Relaxed structures: La3In4Ge

In La3In4Ge, one In atom in 16 was replaced by Sn or Tl. All runs used one cell of 32 atoms, in which the atoms and the lattice relaxed.

La3In4Ge (I4/mcm), relaxed in HSE03 (doubtful: the cell's symmetry or starting geometry may have kept it from a lower structure):
{"group": "I4/mcm", "cell": {"a": 8.66, "c": 12.182}, "sites": [["Ge", "4c", 0, 0, 0], ["In", "16l", 0.1421, 0.3579, 0.1833], ["La", "4a", 0, 0, 0.25], ["La", "8h", 0.1658, 0.3342, 0.5]]}

Sn substituting for In in La3In4Ge (I4/mcm), 1 in 16, relaxed in r2SCAN (doubtful: the cells may differ in a second way, such as a distortion that only some of them made, so their differences needn't come from the stated change):
32
Lattice="0.0977 8.6885 0.0041 8.6885 0.0977 0.0041 -0.0059 -0.0059 -12.1436" pbc="T T T"
La 5.752 1.456 -12.125
La 1.51 2.877 -12.127
Ge 4.384 4.39 -12.128
La 7.27 5.904 -12.123
Ge 0.094 8.679 -12.128
In 3.129 1.223 -9.852
In 7.475 3.18 -9.942
In 1.326 5.621 -9.918
In 5.617 7.522 -9.848
La 4.387 4.377 -9.093
La 8.77 8.78 -9.088
In 1.246 3.13 -8.365
In 7.523 5.639 -8.361
Sn 5.632 1.337 -8.328
In 3.139 7.434 -8.266
La 2.919 1.516 -6.099
La 7.291 2.996 -6.085
La 1.464 5.76 -6.059
La 5.909 7.313 -6.095
Ge 4.386 4.461 -6.048
Ge 0.166 8.682 -6.048
In 3.182 7.478 -3.875
In 5.612 1.317 -3.84
In 1.249 3.118 -3.792
In 7.511 5.642 -3.788
La 4.388 4.385 -3.026
La 8.778 8.781 -3.022
In 3.131 1.254 -2.286
In 5.647 7.524 -2.282
In 7.473 3.178 -2.186
In 1.3 5.595 -2.213
La 3.008 7.304 -0.01

Sn substituting for In in La3In4Ge (I4/mcm), 1 in 16, relaxed in PBEsol:
32
Lattice="0.0166 8.5481 0.0049 8.5481 0.0166 0.0049 -0.0069 -0.0069 -11.9778" pbc="T T T"
Ge 8.539 0.009 -11.963
La 5.66 1.394 -11.952
La 1.405 2.867 -11.966
Ge 4.275 4.274 -11.963
La 7.149 5.688 -11.961
In 3.036 1.202 -9.779
In 7.342 3.076 -9.793
In 1.237 5.503 -9.776
In 5.485 7.318 -9.774
La 8.528 0.012 -8.967
La 4.277 4.262 -8.967
Sn 5.517 1.251 -8.226
In 1.222 3.045 -8.178
In 7.327 5.504 -8.173
In 3.033 7.298 -8.165
Ge 0.056 0.002 -5.97
La 2.914 1.417 -6.015
La 7.137 2.871 -5.999
Ge 4.284 4.338 -5.965
La 1.403 5.668 -5.977
La 5.699 7.196 -6.01
In 5.502 1.236 -3.778
In 1.224 3.031 -3.807
In 7.314 5.506 -3.802
In 3.068 7.334 -3.808
La 4.274 4.274 -2.982
La 8.557 8.557 -2.977
In 3.048 1.222 -2.189
In 7.33 3.064 -2.173
In 1.219 5.485 -2.199
In 5.504 7.33 -2.184
La 2.878 7.144 -0.005

Sn substituting for In in La3In4Ge (I4/mcm), 1 in 16, relaxed in r2SCAN+SOC (doubtful: the cells may differ in a second way, such as a distortion that only some of them made, so their differences needn't come from the stated change):
32
Lattice="0.1031 8.6866 0.0038 8.6866 0.1031 0.0038 -0.0055 -0.0055 -12.1378" pbc="T T T"
La 5.749 1.457 -12.12
La 1.515 2.875 -12.123
Ge 4.385 4.392 -12.122
La 7.27 5.909 -12.119
Ge 0.1 8.677 -12.122
In 7.474 3.182 -9.939
In 1.331 5.623 -9.915
In 3.129 1.224 -9.842
In 5.619 7.524 -9.838
La 4.389 4.379 -9.088
La 8.774 8.784 -9.084
In 1.246 3.132 -8.366
In 7.527 5.641 -8.362
Sn 5.633 1.341 -8.323
In 3.141 7.433 -8.262
La 2.916 1.522 -6.096
La 7.295 3.004 -6.081
La 1.464 5.755 -6.055
La 5.917 7.311 -6.092
Ge 4.388 4.465 -6.045
Ge 0.174 8.68 -6.045
In 3.184 7.476 -3.874
In 5.614 1.323 -3.839
In 1.249 3.119 -3.784
In 7.514 5.644 -3.781
La 4.39 4.387 -3.025
La 8.782 8.784 -3.021
In 3.132 1.255 -2.291
In 5.65 7.527 -2.288
In 7.471 3.179 -2.185
In 1.306 5.597 -2.212
La 3.015 7.307 -0.011

Sn substituting for In in La3In4Ge (I4/mcm), 1 in 16, relaxed in HSE06 (doubtful: the cells may differ in a second way, such as a distortion that only some of them made, so their differences needn't come from the stated change):
32
Lattice="0.1889 8.67 -0.0002 8.67 0.1889 -0.0002 -0.0001 -0.0001 -12.1073" pbc="T T T"
La 5.706 1.466 -12.091
La 1.575 2.846 -12.093
Ge 4.417 4.428 -12.096
La 7.276 6.004 -12.093
Ge 0.188 8.658 -12.096
In 7.464 3.223 -9.987
In 1.411 5.652 -9.958
In 3.151 1.238 -9.772
In 5.667 7.58 -9.772
La 4.421 4.419 -9.068
La 8.849 8.851 -9.068
In 1.253 3.157 -8.394
In 7.587 5.683 -8.394
Sn 5.66 1.42 -8.263
In 3.191 7.432 -8.159
La 2.914 1.616 -6.082
La 7.347 3.106 -6.076
La 6.045 7.343 -6.083
Ge 4.423 4.559 -6.034
La 1.459 5.7 -6.044
Ge 0.318 8.663 -6.034
In 3.234 7.474 -3.958
In 5.645 1.405 -3.883
In 1.251 3.139 -3.733
In 7.569 5.681 -3.733
La 4.421 4.425 -3.022
La 8.854 8.85 -3.022
In 3.155 1.27 -2.335
In 5.699 7.584 -2.335
In 7.463 3.222 -2.104
In 1.38 5.621 -2.14
La 3.125 7.366 -0.016

Sn substituting for In in La3In4Ge (I4/mcm), 1 in 16, relaxed in HSE03 (doubtful: the cells may differ in a second way, such as a distortion that only some of them made, so their differences needn't come from the stated change):
32
Lattice="0.1682 8.6763 0.0005 8.6763 0.1682 0.0005 -0.001 -0.001 -12.1234" pbc="T T T"
La 5.715 1.461 -12.105
La 1.558 2.856 -12.108
Ge 4.411 4.42 -12.112
La 7.278 5.981 -12.107
Ge 8.842 8.833 -12.111
In 7.468 3.214 -9.989
In 1.394 5.648 -9.962
In 3.145 1.236 -9.798
In 5.658 7.567 -9.798
La 4.415 4.411 -9.08
La 8.833 8.837 -9.079
In 1.252 3.153 -8.389
In 7.575 5.674 -8.388
Sn 5.656 1.402 -8.28
In 3.179 7.434 -8.183
La 2.92 1.595 -6.092
La 7.339 3.085 -6.084
La 1.457 5.711 -6.052
La 6.017 7.342 -6.091
Ge 4.418 4.538 -6.042
Ge 0.284 8.672 -6.042
In 5.64 1.386 -3.882
In 3.223 7.477 -3.949
In 1.251 3.134 -3.753
In 7.556 5.673 -3.753
La 4.414 4.417 -3.025
La 8.839 8.836 -3.024
In 3.149 1.267 -2.322
In 5.689 7.571 -2.321
In 1.363 5.617 -2.152
In 7.466 3.212 -2.117
La 3.103 7.357 -0.014

Tl substituting for In in La3In4Ge (I4/mcm), 1 in 16, relaxed in r2SCAN (doubtful: the cells may differ in a second way, such as a distortion that only some of them made, so their differences needn't come from the stated change):
32
Lattice="0.1106 8.6806 -0.0017 8.6806 0.1106 -0.0017 0.0025 0.0025 -12.1853" pbc="T T T"
Ge 0.01 0.023 -12.181
Ge 4.418 4.405 -12.183
In 7.486 3.201 -10.031
In 1.323 5.608 -9.993
In 3.138 1.228 -9.882
In 5.623 7.534 -9.884
La 8.668 0.113 -9.14
La 4.398 4.383 -9.14
In 1.254 3.135 -8.411
In 7.531 5.65 -8.413
In 3.16 7.445 -8.296
Tl 5.622 1.337 -8.218
La 2.86 1.524 -6.091
La 7.331 3.046 -6.086
Ge 4.39 4.403 -6.088
La 1.463 5.748 -6.093
La 5.919 7.255 -6.093
Ge 0.118 8.675 -6.088
In 5.622 1.337 -3.896
In 3.175 7.46 -3.905
In 1.256 3.143 -3.777
In 7.539 5.651 -3.778
La 0.001 0.003 -3.044
La 4.399 4.397 -3.046
In 3.151 1.248 -2.32
In 5.644 7.546 -2.322
In 7.469 3.184 -2.191
In 1.329 5.614 -2.203
La 5.753 1.468 -0.011
La 1.551 2.877 -0.009
La 7.272 5.947 -0.01
La 3.033 7.318 -0.008

Tl substituting for In in La3In4Ge (I4/mcm), 1 in 16, relaxed in PBEsol (doubtful: the cells may differ in a second way, such as a distortion that only some of them made, so their differences needn't come from the stated change):
32
Lattice="0.0982 8.5416 -0.0018 8.5416 0.0982 -0.0018 0.0025 0.0025 -12.022" pbc="T T T"
Ge 0.011 0.025 -12.019
Ge 4.345 4.331 -12.02
In 7.353 3.131 -9.921
In 1.304 5.526 -9.883
In 3.075 1.215 -9.776
In 5.535 7.395 -9.778
La 4.321 4.309 -9.018
La 8.629 8.641 -9.019
In 1.237 3.078 -8.271
In 7.398 5.557 -8.273
In 3.098 7.32 -8.155
Tl 5.536 1.314 -8.098
La 2.837 1.474 -6.009
La 7.223 3.001 -6.005
Ge 4.314 4.329 -6.007
La 1.417 5.639 -6.011
La 5.794 7.157 -6.011
Ge 0.107 8.536 -6.007
In 5.534 1.312 -3.867
In 3.11 7.331 -3.878
In 1.238 3.083 -3.753
In 7.403 5.558 -3.755
La 0 0.002 -3.003
La 4.322 4.32 -3.005
In 3.087 1.232 -2.262
In 5.552 7.407 -2.264
In 7.34 3.118 -2.133
In 1.306 5.528 -2.148
La 5.643 1.422 -0.01
La 1.499 2.854 -0.007
La 7.174 5.819 -0.009
La 2.99 7.212 -0.009

Tl substituting for In in La3In4Ge (I4/mcm), 1 in 16, relaxed in r2SCAN+SOC (doubtful: the cells may differ in a second way, such as a distortion that only some of them made, so their differences needn't come from the stated change):
32
Lattice="0.1088 8.6788 -0.0024 8.6788 0.1088 -0.0024 0.0034 0.0034 -12.1739" pbc="T T T"
Ge 0.012 0.022 -12.168
Ge 4.416 4.405 -12.17
In 7.486 3.201 -10.017
In 1.323 5.608 -9.976
In 3.139 1.223 -9.87
In 5.617 7.532 -9.873
La 8.662 0.113 -9.13
La 4.397 4.377 -9.13
In 1.256 3.134 -8.403
In 7.527 5.649 -8.406
In 3.153 7.438 -8.291
Tl 5.625 1.34 -8.235
La 2.871 1.525 -6.091
La 7.321 3.036 -6.088
Ge 4.389 4.415 -6.081
La 1.461 5.746 -6.086
La 5.919 7.265 -6.093
Ge 0.13 8.674 -6.081
In 5.622 1.337 -3.88
In 3.174 7.459 -3.899
In 1.255 3.137 -3.777
In 7.531 5.648 -3.78
La 0.001 0.002 -3.04
La 4.396 4.395 -3.043
In 3.147 1.249 -2.319
In 5.643 7.541 -2.321
In 7.469 3.184 -2.193
In 1.324 5.609 -2.207
La 5.753 1.468 -0.011
La 1.549 2.876 -0.005
La 7.27 5.942 -0.008
La 3.028 7.313 -0.01

Tl substituting for In in La3In4Ge (I4/mcm), 1 in 16, relaxed in HSE06 (doubtful: the cells may differ in a second way, such as a distortion that only some of them made, so their differences needn't come from the stated change):
32
Lattice="0.1989 8.6661 -0.002 8.6661 0.1989 -0.002 0.0029 0.0029 -12.1428" pbc="T T T"
Ge 0.009 0.028 -12.139
Ge 4.461 4.442 -12.141
In 7.479 3.245 -10.066
In 1.405 5.639 -10.019
In 3.157 1.244 -9.801
In 5.677 7.589 -9.803
La 8.654 0.202 -9.108
La 4.436 4.42 -9.108
In 1.269 3.158 -8.429
In 7.591 5.701 -8.431
In 3.211 7.445 -8.197
Tl 5.647 1.413 -8.14
La 2.84 1.588 -6.069
La 7.387 3.153 -6.067
Ge 4.426 4.451 -6.067
La 1.474 5.707 -6.073
La 6.02 7.272 -6.071
Ge 0.218 8.66 -6.067
In 3.22 7.454 -3.957
In 5.65 1.417 -3.935
In 1.266 3.165 -3.717
In 7.598 5.698 -3.719
La 0 0.001 -3.033
La 4.434 4.433 -3.035
In 3.169 1.262 -2.36
In 5.694 7.602 -2.362
In 7.464 3.23 -2.112
In 1.409 5.642 -2.136
La 5.71 1.477 -0.012
La 1.613 2.857 -0.008
La 7.289 6.045 -0.01
La 3.143 7.377 -0.01

Tl substituting for In in La3In4Ge (I4/mcm), 1 in 16, relaxed in HSE03 (doubtful: the cells may differ in a second way, such as a distortion that only some of them made, so their differences needn't come from the stated change):
32
Lattice="0.1726 8.6722 -0.0022 8.6722 0.1726 -0.0022 0.0031 0.0031 -12.1627" pbc="T T T"
Ge 0.01 0.027 -12.159
Ge 4.45 4.433 -12.161
In 7.48 3.231 -10.069
In 1.384 5.634 -10.025
In 3.151 1.241 -9.834
In 5.663 7.573 -9.836
La 8.66 0.176 -9.124
La 4.425 4.411 -9.124
In 1.265 3.153 -8.425
In 7.575 5.688 -8.427
Tl 5.642 1.392 -8.163
In 3.197 7.446 -8.223
La 2.846 1.568 -6.079
La 7.375 3.125 -6.076
Ge 4.416 4.437 -6.078
La 1.468 5.718 -6.083
La 5.991 7.269 -6.081
Ge 0.187 8.666 -6.078
In 3.207 7.456 -3.951
In 5.644 1.394 -3.934
In 1.263 3.159 -3.741
In 7.582 5.685 -3.743
La 0.001 0.002 -3.039
La 4.424 4.423 -3.041
In 3.163 1.259 -2.347
In 5.682 7.585 -2.349
In 7.465 3.216 -2.129
In 1.387 5.637 -2.149
La 5.72 1.471 -0.011
La 1.594 2.865 -0.008
La 7.287 6.016 -0.01
La 3.115 7.365 -0.01
